Orthorhombic Gd3Co3Ga from first principles

The starting structure is that of Pr3Co3Ga (Cmcm), with Pr replaced by Gd.

Method
VASP relaxed the atoms and the lattice in PBE+U, with PBE PAW potentials (Co, Ga_d, Gd), a 520 eV cutoff, Gaussian smearing of 0.1 eV, U = 6 eV on Gd f and 7×7×2 k-points along the computed cell's own vectors. The spins are collinear and spin–orbit coupling is left out, so no moment has an orbital part. An atom's moment is the part within a sphere round it, so the atoms' moments needn't add up to the cell's. In a test, such moments on V to Ni lay typically 0.2 to 0.4 μB from measured ordered moments. In a test, a search of spin orders like the one below ended with antiparallel spins for three in four known antiferromagnets, and with parallel ones for seven in eight ferromagnets.

Computing times, on virtual CPUs of a shared server
Method | k-points | Work | Runs | Total CPU time
PBE+U (VASP) | 7×7×2 | 1 cell of 14 atoms, relaxed | 6 | 66 h
A total includes any relaxation, mostly from another method's geometry, and further runs for band edges, spin states, other properties or references, whose cells and meshes can differ.

The PBE+U formation energy is against the pure elements, each relaxed by the same method, and has no fitted corrections. In a test on known compounds, such values lay typically 0.05 eV per atom from measured enthalpies, and over 0.18 in one case of ten. It doesn't show whether the crystal is stable against other compounds.

Structure
The crystal is orthorhombic (Cmcm). Its 14-atom cell in JSON:
{"lattice_angstrom": [[2.081, -5.0436, 0.0], [2.081, 5.0436, 0.0], [0.0, 0.0, 13.0206]], "species": ["Co", "Co", "Co", "Co", "Co", "Co", "Ga", "Ga", "Gd", "Gd", "Gd", "Gd", "Gd", "Gd"], "fractional": [[0.0821, 0.9179, 0.4046], [0.9179, 0.0821, 0.5954], [0.0821, 0.9179, 0.0954], [0.9179, 0.0821, 0.9046], [0.1931, 0.8069, 0.25], [0.8069, 0.1931, 0.75], [0.5, 0.5, 0.5], [0.5, 0.5, 0.0], [0.7914, 0.2086, 0.3974], [0.2086, 0.7914, 0.6026], [0.7914, 0.2086, 0.1026], [0.2086, 0.7914, 0.8974], [0.5002, 0.4998, 0.25], [0.4998, 0.5002, 0.75]]}

Spin moments in μB, in the same order of atoms:
PBE+U: −0.64 −0.64 −0.64 −0.64 −0.87 −0.87 0.02 0.02 7.02 7.02 7.02 7.02 7.02 7.02

Results
Net spin moment of the 14-atom cell: PBE+U gives 40.85 μB
Formation energy: PBE+U gives −0.284 eV/atom
Volume: PBE+U gives 19.52 Å³ per atom

In PBE+U the state given has antiparallel spins that don't cancel, and no gap or one of under 0.1 eV. Its spins started with sizes of 2.5 μB on Co and 7 μB on Gd. The crystal was first relaxed from a start with the spin of Gd opposed to those of the 3d metals, and two other patterns of signs were then tried at that geometry. The first state is the one given. The nearest other had antiparallel spins that don't cancel, with a net moment of 11.95 μB for this cell, and lay 12 meV per atom of Co or Gd above it. An order that wasn't tried may lie lower. The relaxation kept the symmetry of the atoms and their starting spins. Any distortions of under 0.02 Å were then averaged out.